Crystal record: Ni4In7Sb (R3m)

Ni4In7Sb was modelled from Au4In7Sb (R3m; itself made from AuIn2 by substitution) by replacing Au by Ni.

Method
Structure relaxed by PBE in the program VASP. Relaxed separately: the machine-learned potential SevenNet-0.

Computing times, on virtual CPUs of a shared server
Method | k-points | Work | Runs | Total CPU time
PBE (VASP) | 7×7×7 | 5 cells of 12 atoms, relaxed | 26 | 8.5 h
SevenNet-0 | n/a | 5 cells of 12 atoms, relaxed, some with phonons and elastic constants | 392 | 5.3 min
This crystal was computed as one of a series. A total includes any relaxation, mostly from another method's geometry, and further runs for band edges, spin states, other properties or references, whose cells and meshes can differ.

The properties listed below are for a state with no moment on Ni. The density of states is a broadened average over interpolated bands, and can be 20% or more from the value at the Fermi level itself.

Properties
Method | Formation energy (eV/atom) | Volume per atom (Å³) | Bulk modulus (GPa) | Density of states within 0.4 eV of E_F (states/eV per atom)
PBE | −0.142 | 20.35 | n/a | 0.46
SevenNet-0 | −0.169 | 20.03 | 77 | n/a

It has no band gap in PBE, and the states at the Fermi level are mainly Ni d and In p.

Stability
At 0 K, SevenNet-0 finds no imaginary vibration in a supercell of 48 atoms.

Structure
data_Ni4In7Sb
_symmetry_space_group_name_H-M 'R3m'
_symmetry_Int_Tables_number 160
_cell_length_a 4.422
_cell_length_b 4.422
_cell_length_c 43.276
_cell_angle_alpha 90
_cell_angle_beta 90
_cell_angle_gamma 120
loop_
_atom_site_label
_atom_site_fract_x
_atom_site_fract_y
_atom_site_fract_z
In1 0 0 0.0649
In2 0 0 0.8122
In3 0 0 0.4382
In4 0 0 0.5621
In5 0 0 0.1872
In6 0 0 0.3108
In7 0 0 0.9369
Sb1 0 0 0.6878
Ni1 0 0 0.0017
Ni2 0 0 0.7487
Ni3 0 0 0.5
Ni4 0 0 0.2495